Relaxed structures: NbSi2

In NbSi2, every Si atom was replaced by Al or Ge. Each began in the structure of NbSi2, and the atoms and the lattice relaxed within its symmetry.

NbSi2 (Fddd), relaxed in PBE (GPAW):
{"group": "Fddd", "origin": 2, "cell": {"a": 4.814, "b": 8.494, "c": 8.691}, "sites": [["Nb", "8b", 0.125, 0.125, 0.625], ["Si", "16f", 0.125, 0.2781, 0.125]]}

NbAl2 (Fddd), unstable to distortion according to a learned potential, relaxed in PBE (GPAW):
{"group": "Fddd", "origin": 2, "cell": {"a": 5.152, "b": 8.472, "c": 9.282}, "sites": [["Al", "16f", 0.125, 0.2922, 0.125], ["Nb", "8b", 0.125, 0.125, 0.625]]}

NbGe2 (Fddd), held on the lattice of NbSi2, relaxed in PBE (GPAW):
{"group": "Fddd", "origin": 2, "cell": {"a": 4.814, "b": 8.494, "c": 8.691}, "sites": [["Ge", "16f", 0.125, 0.2848, 0.125], ["Nb", "8b", 0.125, 0.125, 0.625]]}
